Relaxed structures: MnSe

In MnSe, one Se atom in 12 (5-fold site) was replaced by As or Sb. All runs used one cell of 24 atoms, in which the atoms and the lattice relaxed.

MnSe (Amm2), spin-polarized, relaxed in r2SCAN:
{"group": "Amm2", "cell": {"a": 3.776, "b": 11.574, "c": 6.537}, "sites": [["Mn", "2a", 0, 0, 0.9851], ["Mn", "4e", 0.5, 0.2046, 0.0765], ["Se", "2b", 0.5, 0, 0.2374], ["Se", "4d", 0, 0.1848, 0.7943]]}

MnSe (started in Amm2), spin-polarized, relaxed in PBEsol:
{"group": "Pmm2", "cell": {"a": 3.597, "b": 10.992, "c": 5.826}, "sites": [["Mn", "1a", 0, 0, 0.9861], ["Mn", "1b", 0, 0.5, 0.4863], ["Mn", "2h", 0.5, 0.1924, 0.9328], ["Mn", "2h", 0.5, 0.3075, 0.4328], ["Se", "1c", 0.5, 0, 0.7099], ["Se", "1d", 0.5, 0.5, 0.21], ["Se", "2g", 0, 0.1706, 0.237], ["Se", "2g", 0, 0.3294, 0.7371]]}

MnSe (Amm2), spin-polarized, relaxed in r2SCAN+rVV10:
{"group": "Amm2", "cell": {"a": 3.756, "b": 11.487, "c": 6.288}, "sites": [["Mn", "2a", 0, 0, 0.9972], ["Mn", "4e", 0.5, 0.2026, 0.0733], ["Se", "2b", 0.5, 0, 0.2574], ["Se", "4d", 0, 0.1784, 0.7815]]}

MnSe (started in Amm2), spin-polarized, relaxed in HSE06:
{"group": "Pmm2", "cell": {"a": 3.821, "b": 11.716, "c": 6.866}, "sites": [["Mn", "1a", 0, 0, 0.0317], ["Mn", "1b", 0, 0.5, 0.5318], ["Mn", "2h", 0.5, 0.21, 0.9167], ["Mn", "2h", 0.5, 0.29, 0.4167], ["Se", "1c", 0.5, 0, 0.788], ["Se", "1d", 0.5, 0.5, 0.288], ["Se", "2g", 0, 0.1939, 0.1914], ["Se", "2g", 0, 0.3061, 0.6914]]}

MnSe (started in Amm2), spin-polarized, relaxed in B3LYP:
{"group": "Pmm2", "cell": {"a": 3.865, "b": 11.906, "c": 7.018}, "sites": [["Mn", "1a", 0, 0, 0.0379], ["Mn", "1b", 0, 0.5, 0.5382], ["Mn", "2h", 0.5, 0.2096, 0.9143], ["Mn", "2h", 0.5, 0.2903, 0.4144], ["Se", "1c", 0.5, 0, 0.7988], ["Se", "1d", 0.5, 0.5, 0.2991], ["Se", "2g", 0, 0.1959, 0.185], ["Se", "2g", 0, 0.3041, 0.6851]]}

As substituting for Se (5-fold site) in MnSe (Amm2), 1 in 12, spin-polarized, relaxed in r2SCAN:
24
Lattice="-3.7758 -0.0563 -6.4143 3.7758 -0.0563 -6.4143 0 -11.5848 -0.1069" pbc="T T T"
Mn 0 -11.693 -12.917
As 0 -9.532 -11.667
Se 0 -2.186 -11.47
Mn 0 -5.885 -9.544
Se 0 -8.074 -8.399
Se 0 -3.78 -8.243
Se -1.878 -0.081 -8.017
Se 1.878 -0.081 -8.017
Mn -1.93 -9.296 -6.997
Mn 1.93 -9.296 -6.997
Mn -1.887 -2.409 -6.891
Mn 1.887 -2.409 -6.891
Mn 0 -11.631 -6.481
Se 0 -9.511 -5.205
Se 0 -2.136 -5.056
Se -1.871 -5.779 -4.764
Se 1.871 -5.779 -4.764
Mn -1.922 -8.2 -3.881
Mn 1.922 -8.2 -3.881
Mn -1.892 -3.43 -3.664
Mn 1.892 -3.43 -3.664
Mn 0 -5.823 -3.104
Se 0 -8.011 -1.959
Se 0 -3.711 -1.83

As substituting for Se (5-fold site) in MnSe (Amm2), 1 in 12, spin-polarized, relaxed in PBEsol (doubtful):
24
Lattice="-3.5484 -0.0067 -5.7655 3.5484 -0.0067 -5.7655 0 -10.9509 -0.0121" pbc="T T T"
As 0 -9.073 -10.196
Se 0 -1.842 -10.14
Mn 0 -5.502 -8.717
Se -1.774 -10.94 -7.473
Se 1.774 -10.94 -7.473
Se 0 -7.371 -7.257
Se 0 -3.63 -7.259
Mn -1.795 -8.827 -6.162
Mn 1.795 -8.827 -6.162
Mn -1.78 -2.104 -6.161
Mn 1.78 -2.104 -6.161
Mn 0 -10.944 -5.864
Se -1.774 -5.488 -4.571
Se 1.774 -5.488 -4.571
Se 0 -9.088 -4.399
Se 0 -1.855 -4.382
Mn -1.806 -7.63 -3.316
Mn 1.806 -7.63 -3.316
Mn -1.776 -3.372 -3.277
Mn 1.776 -3.372 -3.277
Mn 0 -5.501 -2.954
Se 0 -7.375 -1.504
Se 0 -3.626 -1.493
Mn 0 -10.932 -0.098

As substituting for Se (5-fold site) in MnSe (Amm2), 1 in 12, spin-polarized, relaxed in r2SCAN+rVV10:
24
Lattice="-3.7536 -0.0499 -6.1969 3.7536 -0.0499 -6.1969 0 -11.4793 -0.0926" pbc="T T T"
As 0 -9.505 -11.174
Se 0 -2.091 -11.019
Mn 0 -5.821 -9.288
Se 0 -7.908 -8.003
Se 0 -3.791 -7.906
Se -1.87 -0.062 -7.86
Se 1.87 -0.062 -7.86
Mn -1.916 -9.218 -6.719
Mn 1.916 -9.218 -6.719
Mn -1.876 -2.355 -6.653
Mn 1.876 -2.355 -6.653
Mn 0 -11.517 -6.324
Se 0 -9.494 -4.933
Se 0 -2.051 -4.825
Se -1.861 -5.741 -4.718
Se 1.861 -5.741 -4.718
Mn -1.908 -8.116 -3.694
Mn 1.908 -8.116 -3.694
Mn -1.881 -3.424 -3.539
Mn 1.881 -3.424 -3.539
Mn 0 -5.767 -3.071
Se 0 -7.865 -1.799
Se 0 -3.729 -1.708
Mn 0 -11.471 -0.138

As substituting for Se (5-fold site) in MnSe (Amm2), 1 in 12, spin-polarized, relaxed in HSE06:
24
Lattice="-3.8508 -0.0635 -6.6809 3.8508 -0.0635 -6.6809 0 -11.7492 -0.1229" pbc="T T T"
Mn 0 -11.862 -13.393
As 0 -9.491 -12.362
Se 0 -2.268 -11.947
Mn 0 -5.987 -9.864
Se 0 -8.366 -8.991
Se 0 -3.806 -8.593
Se -1.901 -0.167 -8.2
Se 1.901 -0.167 -8.2
Mn -1.912 -9.435 -7.433
Mn 1.912 -9.435 -7.433
Mn -1.927 -2.553 -7.122
Mn 1.927 -2.553 -7.122
Mn 0 -0.081 -6.525
Se 0 -9.544 -5.554
Se 0 -2.25 -5.274
Se -1.902 -5.797 -4.813
Se 1.902 -5.797 -4.813
Mn -1.926 -8.303 -4.182
Mn 1.926 -8.303 -4.182
Mn -1.938 -3.387 -3.767
Mn 1.938 -3.387 -3.767
Mn 0 -5.899 -3.128
Se 0 -8.219 -2.154
Se 0 -3.699 -1.914

As substituting for Se (5-fold site) in MnSe (Amm2), 1 in 12, spin-polarized, relaxed in B3LYP:
24
Lattice="-3.8885 -0.0557 -6.8521 3.8885 -0.0557 -6.8521 0 -11.9674 -0.1097" pbc="T T T"
Mn 0 -12.071 -13.657
As 0 -9.678 -12.659
Se 0 -2.353 -12.332
Mn 0 -6.104 -10.046
Se 0 -8.521 -9.226
Se 0 -3.823 -8.89
Se -1.92 -0.125 -8.313
Se 1.92 -0.125 -8.313
Mn -1.966 -9.577 -7.597
Mn 1.966 -9.577 -7.597
Mn -1.94 -2.569 -7.364
Mn 1.94 -2.569 -7.364
Mn 0 -12.016 -6.738
Se 0 -9.668 -5.716
Se 0 -2.314 -5.479
Se -1.923 -5.935 -4.838
Se 1.923 -5.935 -4.838
Mn -1.965 -8.468 -4.286
Mn 1.965 -8.468 -4.286
Mn -1.955 -3.467 -3.921
Mn 1.955 -3.467 -3.921
Mn 0 -6.012 -3.15
Se 0 -8.37 -2.207
Se 0 -3.723 -2.042

Sb substituting for Se (5-fold site) in MnSe (Amm2), 1 in 12, spin-polarized, relaxed in r2SCAN:
24
Lattice="-3.8064 -0.1107 -6.4653 3.8064 -0.1107 -6.4653 0 -11.6332 -0.208" pbc="T T T"
Se 0 -2.357 -11.7
Sb 0 -9.828 -11.619
Mn 0 -5.961 -9.699
Se 0 -8.078 -8.444
Se 0 -3.826 -8.426
Se -1.852 -11.739 -8.32
Se 1.852 -11.739 -8.32
Mn -1.876 -9.408 -7.105
Mn 1.876 -9.408 -7.105
Mn -1.886 -2.475 -7.054
Mn 1.886 -2.475 -7.054
Mn 0 -11.715 -6.621
Se 0 -9.611 -5.29
Se 0 -2.235 -5.208
Se -1.869 -5.858 -4.826
Se 1.869 -5.858 -4.826
Mn -1.858 -8.225 -3.83
Mn 1.858 -8.225 -3.83
Mn -1.902 -3.483 -3.788
Mn 1.902 -3.483 -3.788
Mn 0 -5.858 -3.154
Se 0 -8.03 -1.935
Se 0 -3.706 -1.947
Mn 0 -0.069 -0.125

Sb substituting for Se (5-fold site) in MnSe (Amm2), 1 in 12, spin-polarized, relaxed in PBEsol (doubtful):
24
Lattice="-3.5856 -0.0433 -5.8109 3.5856 -0.0433 -5.8109 0 -10.9913 -0.0767" pbc="T T T"
Se 0 -1.96 -10.293
Sb 0 -9.292 -10.169
Mn 0 -5.557 -8.852
Se -1.757 -11.033 -7.616
Se 1.757 -11.033 -7.616
Se 0 -7.405 -7.374
Se 0 -3.687 -7.37
Mn -1.756 -8.914 -6.313
Mn 1.756 -8.914 -6.313
Mn -1.772 -2.165 -6.242
Mn 1.772 -2.165 -6.242
Mn 0 -11 -5.96
Se -1.763 -5.521 -4.611
Se 1.763 -5.521 -4.611
Se 0 -9.107 -4.502
Se 0 -1.905 -4.455
Mn -1.733 -7.619 -3.316
Mn 1.733 -7.619 -3.316
Mn -1.793 -3.4 -3.325
Mn 1.793 -3.4 -3.325
Mn 0 -5.52 -2.963
Se 0 -7.405 -1.48
Se 0 -3.626 -1.543
Mn 0 -0.065 -0.194

Sb substituting for Se (5-fold site) in MnSe (Amm2), 1 in 12, spin-polarized, relaxed in r2SCAN+rVV10:
24
Lattice="-3.7864 -0.0979 -6.2314 3.7864 -0.0979 -6.2314 0 -11.5271 -0.1792" pbc="T T T"
Se 0 -2.224 -11.178
Sb 0 -9.784 -11.118
Mn 0 -5.89 -9.42
Se -1.84 -11.635 -8.115
Se 1.84 -11.635 -8.115
Se 0 -7.922 -8.06
Se 0 -3.852 -8.026
Mn -1.866 -9.33 -6.829
Mn 1.866 -9.33 -6.829
Mn -1.873 -2.426 -6.757
Mn 1.873 -2.426 -6.757
Mn 0 -11.598 -6.428
Se 0 -9.57 -5.018
Se 0 -2.131 -4.921
Se -1.854 -5.788 -4.765
Se 1.854 -5.788 -4.765
Mn -1.847 -8.12 -3.675
Mn 1.847 -8.12 -3.675
Mn -1.897 -3.463 -3.61
Mn 1.897 -3.463 -3.61
Mn 0 -5.799 -3.094
Se 0 -7.898 -1.788
Se 0 -3.734 -1.778
Mn 0 -0.068 -0.195
